Tetragonal K3NaO2 from first principles

K3NaO2 was built from K3NaTe2 (P-4m2) by replacing Te by O.

Method
The geometry is from HSE06 (VASP, 520 eV cutoff) under symmetry constraints. Single-point runs followed with r2SCAN+D4 (VASP). Values from r2SCAN (VASP) and the machine-learned potential SevenNet-0 follow a separate relaxation.

Computing times, on virtual CPUs of a shared Intel Xeon server
Method | k-points | One run
HSE06 (VASP) | 5×5×4 | 6.1 min on 12 CPUs
r2SCAN (VASP) | 6×6×4 | 1.7 min on 1 CPU
r2SCAN+D4 (VASP) | 6×6×4 | 2.5 min on 1 CPU
MGGAC (VASP) | 6×6×4 | 2.1 min on 1 CPU
HSEsol (VASP) | 3×3×2 | 2 min on 1 CPU
HSE06+BSE (VASP) | 7×7×5 | 9.4 min on 16 CPUs
SevenNet-0 | n/a | under 1 s on 1 CPU
One run is the wall time to compute the 6-atom cell from scratch, at fixed geometry with those k-points, plus any analysis of its bands, orbitals and charges, which differs between methods. Semilocal runs correct the energies, forces and stresses of HSE06 (VASP) for a coarse k-mesh, and a single run's time leaves them out. The time of a method with +BSE in its name includes its semilocal bands and screening, but not the run whose gap it borrows.

A machine-learned potential finds that this structure, once disturbed, distorts and gains at least 25 meV per atom.

Structure
The crystal is tetragonal (P-4m2). Its primitive cell in extended XYZ format, in Å:
6
Lattice="4.4099 0 0 0 4.4099 0 0 0 6.2292" pbc="T T T"
Na 0 0 3.115
K 0 0 0
K 2.205 2.205 0
K 2.205 2.205 3.115
O 0 2.205 1.631
O 2.205 0 4.598

Properties
Property | Method and value
Band gap (eV) | HSE06 gives 2.96, r2SCAN gives 2.10, r2SCAN+D4 gives 2.04
Formation energy (eV/atom) | HSE06 gives −1.003, r2SCAN gives −1.188, SevenNet-0 gives −1.059
Volume per atom (Å³) | HSE06 gives 20.19, r2SCAN gives 19.82, SevenNet-0 gives 20.64
Harmonic-mean electron mass (m_e) | r2SCAN gives 0.410
Harmonic-mean hole mass (m_e) | r2SCAN gives 4.18
Highest TO phonon at Γ (cm⁻¹) | SevenNet-0 gives 272

In HSE06 the gap is indirect; the conduction edge is mainly K s, Na s and O s. Excitons were added by the Bethe-Salpeter equation (HSE06+BSE, in VASP), on r2SCAN bands moved rigidly to the gap of HSE06. In tests, such excitons' binding energies lay 10 to 90% above those of published calculations. The ions are held still. In a polar crystal their screening weakens the real binding, at times severalfold if it is well under 1 eV. In HSE06+BSE, the lowest direct exciton's binding energy is 0.71 eV. The binding energy counts from the smallest direct gap, and that exciton is dark or weak.

Stability
At 0 K, PBEsol in the program VASP finds it unstable against strain.